Relaxed structures: TiFe2

In TiFe2, every Ti atom was replaced by Hf or Ta. Each began in the structure of TiFe2, and the atoms and the lattice relaxed within its symmetry.

HfFe2 (P63/mmc), spin-polarized, relaxed in PBE (GPAW):
{"group": "P6_3/mmc", "cell": {"a": 4.959, "c": 8.053}, "sites": [["Fe", "2a", 0, 0, 0], ["Fe", "6h", 0.1683, 0.3365, 0.75], ["Hf", "4f", "1/3", "2/3", 0.062]]}

HfFe2 (P63/mmc), held on the lattice of TiFe2, spin-polarized, relaxed in PBE (GPAW):
{"group": "P6_3/mmc", "cell": {"a": 4.784, "c": 7.776}, "sites": [["Fe", "2a", 0, 0, 0], ["Fe", "6h", 0.1683, 0.3365, 0.75], ["Hf", "4f", "1/3", "2/3", 0.0628]]}
